CdMg3Se2Te2 (Pm)

This crystal was modelled from CdZn3Se2Te2 (Pm; itself made from ZnTe by substitution) by replacing Zn by Mg.

How was it computed?
The geometry is from PBEsol (VASP, 450 eV cutoff) under symmetry constraints. Single-point runs followed with the hybrid HSE06@PBE (GPAW). Values from the machine-learned potential PET-OMAD-S follow a separate relaxation.

Computing times, on virtual CPUs of a shared server
Method | k-points | One run
PBEsol (VASP) | 4×6×4 | not given
HSE06@PBE (GPAW) | 2×4×2 | 2.5 min on 2 CPUs
PET-OMAD-S | n/a | under 1 s on 1 CPU
One run is the wall time to compute the 8-atom cell from scratch, at fixed geometry with those k-points, plus any analysis of its bands, orbitals and charges, which differs between methods.

Spin-orbit coupling is left out of the properties listed below, though the crystal holds Te.

Where are the atoms?
{"space_group": "Pm (No. 6)", "abc_angstrom": [7.601, 4.4, 7.616], "angles": [90, 109.37, 90], "sites": [["Mg", "1b", 0.2558, 0.5, 0.2707], ["Mg", "1b", 0.7474, 0.5, 0.7319], ["Mg", "1a", 0.2406, 0, 0.7316], ["Se", "1b", 0.6208, 0.5, 0.3754], ["Se", "1a", 0.1291, 0, 0.3743], ["Cd", "1a", 0.754, 0, 0.2613], ["Te", "1a", 0.6237, 0, 0.8722], ["Te", "1b", 0.1286, 0.5, 0.8827]]}

What does the calculation predict?
Property | PBEsol | HSE06@PBE | PET-OMAD-S
Band gap (eV) | 1.14 | 1.99 | n/a
Formation energy (eV/atom) | −0.848 | n/a | −0.851
Volume per atom (Å³) | 30.04 | n/a | 30.01
Bulk modulus (GPa) | n/a | n/a | 41

In PBEsol the gap is direct; the valence edge is mainly Te p; the conduction edge is mainly Cd s and Se s.

What is known of its stability?
At 0 K, PET-OMAD-S finds no imaginary vibration in a supercell of 16 atoms.